Trigonal In2Al2C3 from first principles

This crystal was built from Tl2Al2C3 (R-3m; itself made from Al4C3 by substitution) by replacing Tl by In.

How was it computed?
VASP relaxed the cell in rev-vdW-DF2, with PBE PAW potentials (C, Al, In_d), a 520 eV cutoff, Gaussian smearing of 0.1 eV.

Computing times, on virtual CPUs of a shared server
Method | k-points | One run
rev-vdW-DF2 (VASP) | 11×11×11 | 2.4 min on 6 CPUs
r2SCAN (VASP) | 11×11×11 | 6.2 min on 6 CPUs
One run is the wall time to compute the 7-atom cell from scratch, at fixed geometry with those k-points, plus any analysis of its bands, orbitals and charges, which differs between methods.

A machine-learned potential finds that this structure, once disturbed, distorts and gains at least 17 meV per atom. The density of states is a broadened average over interpolated bands, and can be 20% or more from the value at the Fermi level itself. The formation energy's elemental references include diamond-cubic C.

What does the calculation predict?
Property | rev-vdW-DF2
Formation energy (eV/atom) | 0.599
Volume per atom (Å³) | 14.70
Density of states at E_F (states/eV per atom) | 0.06

It has no band gap in rev-vdW-DF2.

What is known of its stability?
In rev-vdW-DF2 it is unstable against its elements.

Where are the atoms?
The crystal is trigonal (R-3m). Its primitive cell in POSCAR format:
In2Al2C3
1.0
-3.6172 0 0
1.8086 -3.1326 0
1.8086 1.0442 9.0785
C Al In
3 2 2
Direct
0.5471 0.7736 0.3207
0.4529 0.2264 0.6793
0 0 0
0.4047 0.7024 0.1071
0.5953 0.2976 0.8929
0.7547 0.8774 0.6321
0.2453 0.1226 0.3679